Relaxed structures: TaNbC

Biaxial strain was applied to TaNbC in the (001) plane. Positive strain is tensile. Indices refer to the conventional cell of the ordered crystal (P2/m). On the hexagonal axes of the simpler crystal in which Nb and Ta aren't told apart, (001) is of the type {10-10}. The atoms and the rest of the lattice relaxed, so that the only stress is the imposed one.

TaNbC (P2/m), -1% biaxial strain in the (001) plane, relaxed in PBEsol (GPAW):
{"group": "P2/m", "cell": {"a": 4.883, "b": 3.071, "c": 5.412, "beta": 90.43}, "sites": [["C", "1a", 0, 0, 0], ["C", "1f", 0, 0.5, 0.5], ["Nb", "2n", 0.2526, 0.5, 0.8348], ["Ta", "2m", 0.2525, 0, 0.3341]]}

TaNbC (P2/m), -0.5% biaxial strain in the (001) plane, relaxed in PBEsol (GPAW):
{"group": "P2/m", "cell": {"a": 4.908, "b": 3.087, "c": 5.392, "beta": 90.19}, "sites": [["C", "1a", 0, 0, 0], ["C", "1f", 0, 0.5, 0.5], ["Nb", "2n", 0.2521, 0.5, 0.8341], ["Ta", "2m", 0.2521, 0, 0.3334]]}

TaNbC (P2/m), +0.5% biaxial strain in the (001) plane, relaxed in PBEsol (GPAW):
{"group": "P2/m", "cell": {"a": 4.957, "b": 3.118, "c": 5.353, "beta": 90.26}, "sites": [["C", "1a", 0, 0, 0], ["C", "1f", 0, 0.5, 0.5], ["Nb", "2n", 0.2511, 0.5, 0.1669], ["Ta", "2m", 0.2511, 0, 0.6676]]}

TaNbC (P2/m), +1% biaxial strain in the (001) plane, relaxed in PBEsol (GPAW):
{"group": "P2/m", "cell": {"a": 4.982, "b": 3.133, "c": 5.333, "beta": 90.5}, "sites": [["C", "1a", 0, 0, 0], ["C", "1f", 0, 0.5, 0.5], ["Nb", "2n", 0.2507, 0.5, 0.1675], ["Ta", "2m", 0.2506, 0, 0.6681]]}

TaNbC (P2/m), +1% biaxial strain in the (001) plane, other dimensions held, relaxed in PBEsol (GPAW):
{"group": "P2/m", "cell": {"a": 4.982, "b": 3.133, "c": 5.372, "beta": 90.05}, "sites": [["C", "1a", 0, 0, 0], ["C", "1f", 0, 0.5, 0.5], ["Nb", "2n", 0.2504, 0.5, 0.1664], ["Ta", "2m", 0.2501, 0, 0.667]]}
